Relaxed structures: LaWN2

Superlattices of LaWN2 and LaVN2 were built with (110) interfaces. Each has n planes of W and then n of V, and n was varied. Indices refer to the conventional cell of the ordered crystal (P4/mmm). Each stands free: its atoms and lattice relaxed, so the two kinds of layer share one in-plane lattice. The two pure crystals are given unstrained, in the same structure.

LaWN2 (P4/mmm), relaxed in PBEsol:
{"group": "P4/mmm", "cell": {"a": 4.021, "c": 3.466}, "sites": [["La", "1a", 0, 0, 0], ["N", "2e", 0, 0.5, 0.5], ["W", "1d", 0.5, 0.5, 0.5]]}

LaWN2 (P4/mmm), relaxed in HSE06:
{"group": "P4/mmm", "cell": {"a": 4.017, "c": 3.524}, "sites": [["La", "1a", 0, 0, 0], ["N", "2e", 0, 0.5, 0.5], ["W", "1d", 0.5, 0.5, 0.5]]}

LaWN2 (P4/mmm), relaxed in HISS:
{"group": "P4/mmm", "cell": {"a": 4.004, "c": 3.535}, "sites": [["La", "1a", 0, 0, 0], ["N", "2e", 0, 0.5, 0.5], ["W", "1d", 0.5, 0.5, 0.5]]}

La2VWN4 (P4/mmm), 1 + 1 superlattice, relaxed in PBEsol:
{"group": "P4/mmm", "cell": {"a": 5.613, "c": 3.455}, "sites": [["La", "2f", 0, 0.5, 0], ["N", "4k", 0.2531, 0.2531, 0.5], ["V", "1d", 0.5, 0.5, 0.5], ["W", "1b", 0, 0, 0.5]]}

La2VWN4 (P4/mmm), 1 + 1 superlattice, relaxed in HSE06:
{"group": "P4/mmm", "cell": {"a": 5.607, "c": 3.507}, "sites": [["La", "2f", 0, 0.5, 0], ["N", "4k", 0.253, 0.253, 0.5], ["V", "1d", 0.5, 0.5, 0.5], ["W", "1b", 0, 0, 0.5]]}

La2VWN4 (P4/mmm), 1 + 1 superlattice, relaxed in HISS:
{"group": "P4/mmm", "cell": {"a": 5.59, "c": 3.517}, "sites": [["La", "2f", 0, 0.5, 0], ["N", "4k", 0.2528, 0.2528, 0.5], ["V", "1d", 0.5, 0.5, 0.5], ["W", "1b", 0, 0, 0.5]]}

La2VWN4 (Pmma), 2 + 2 superlattice, relaxed in PBEsol:
{"group": "Pmma", "cell": {"a": 5.616, "b": 3.455, "c": 11.223}, "sites": [["La", "2e", 0.25, 0, 0.3794], ["La", "2e", 0.25, 0, 0.8705], ["N", "2b", 0, 0.5, 0], ["N", "2d", 0, 0.5, 0.5], ["N", "4j", 0.0042, 0.5, 0.747], ["V", "2f", 0.25, 0.5, 0.6215], ["W", "2f", 0.25, 0.5, 0.1284]]}

La2VWN4 (Pmma), 2 + 2 superlattice, relaxed in HSE06:
{"group": "Pmma", "cell": {"a": 5.611, "b": 3.507, "c": 11.211}, "sites": [["La", "2e", 0.25, 0, 0.3797], ["La", "2e", 0.25, 0, 0.8697], ["N", "2b", 0, 0.5, 0], ["N", "2d", 0, 0.5, 0.5], ["N", "4j", 0.0045, 0.5, 0.7471], ["V", "2f", 0.25, 0.5, 0.6214], ["W", "2f", 0.25, 0.5, 0.1282]]}

La2VWN4 (Pmma), 2 + 2 superlattice, relaxed in HISS:
{"group": "Pmma", "cell": {"a": 5.593, "b": 3.521, "c": 11.171}, "sites": [["La", "2e", 0.25, 0, 0.3796], ["La", "2e", 0.25, 0, 0.8694], ["N", "2b", 0, 0.5, 0], ["N", "2d", 0, 0.5, 0.5], ["N", "4j", 0.005, 0.5, 0.7471], ["V", "2f", 0.25, 0.5, 0.6215], ["W", "2f", 0.25, 0.5, 0.1279]]}

La2VWN4 (Pmmm), 3 + 3 superlattice, relaxed in PBEsol:
{"group": "Pmmm", "cell": {"a": 3.46, "b": 5.616, "c": 16.827}, "sites": [["La", "1c", 0, 0, 0.5], ["La", "1e", 0, 0.5, 0], ["La", "2q", 0, 0, 0.1617], ["La", "2r", 0, 0.5, 0.3283], ["N", "4v", 0.5, 0.2489, 0.4156], ["N", "4v", 0.5, 0.2496, 0.0823], ["N", "4v", 0.5, 0.2547, 0.2468], ["V", "1b", 0.5, 0, 0], ["V", "2t", 0.5, 0.5, 0.1615], ["W", "1h", 0.5, 0.5, 0.5], ["W", "2s", 0.5, 0, 0.3284]]}

La2VWN4 (Pmmm), 3 + 3 superlattice, relaxed in HSE06:
{"group": "Pmmm", "cell": {"a": 3.518, "b": 5.609, "c": 16.803}, "sites": [["La", "1c", 0, 0, 0.5], ["La", "1e", 0, 0.5, 0], ["La", "2q", 0, 0, 0.1616], ["La", "2r", 0, 0.5, 0.3277], ["N", "4v", 0.5, 0.2484, 0.4155], ["N", "4v", 0.5, 0.2494, 0.0824], ["N", "4v", 0.5, 0.2553, 0.2469], ["V", "1b", 0.5, 0, 0], ["V", "2t", 0.5, 0.5, 0.1612], ["W", "1h", 0.5, 0.5, 0.5], ["W", "2s", 0.5, 0, 0.3286]]}

La2VWN4 (Pmmm), 3 + 3 superlattice, relaxed in HISS:
{"group": "Pmmm", "cell": {"a": 3.557, "b": 5.601, "c": 16.776}, "sites": [["La", "1c", 0, 0, 0.5], ["La", "1e", 0, 0.5, 0], ["La", "2q", 0, 0, 0.1636], ["La", "2r", 0, 0.5, 0.3277], ["N", "4v", 0.5, 0.2474, 0.4155], ["N", "4v", 0.5, 0.2499, 0.083], ["N", "4v", 0.5, 0.2557, 0.2476], ["V", "1b", 0.5, 0, 0], ["V", "2t", 0.5, 0.5, 0.1612], ["W", "1h", 0.5, 0.5, 0.5], ["W", "2s", 0.5, 0, 0.33]]}

LaVN2 (P4/mmm), relaxed in r2SCAN:
{"group": "P4/mmm", "cell": {"a": 3.931, "c": 3.528}, "sites": [["La", "1a", 0, 0, 0], ["N", "2e", 0, 0.5, 0.5], ["V", "1d", 0.5, 0.5, 0.5]]}

LaVN2 (P4/mmm), relaxed in PBEsol:
{"group": "P4/mmm", "cell": {"a": 3.908, "c": 3.465}, "sites": [["La", "1a", 0, 0, 0], ["N", "2e", 0, 0.5, 0.5], ["V", "1d", 0.5, 0.5, 0.5]]}

LaVN2 (P4/mmm), relaxed in HSE06:
{"group": "P4/mmm", "cell": {"a": 3.903, "c": 3.521}, "sites": [["La", "1a", 0, 0, 0], ["N", "2e", 0, 0.5, 0.5], ["V", "1d", 0.5, 0.5, 0.5]]}

LaVN2 (P4/mmm), relaxed in HISS:
{"group": "P4/mmm", "cell": {"a": 3.909, "c": 3.597}, "sites": [["La", "1a", 0, 0, 0], ["N", "2e", 0, 0.5, 0.5], ["V", "1d", 0.5, 0.5, 0.5]]}
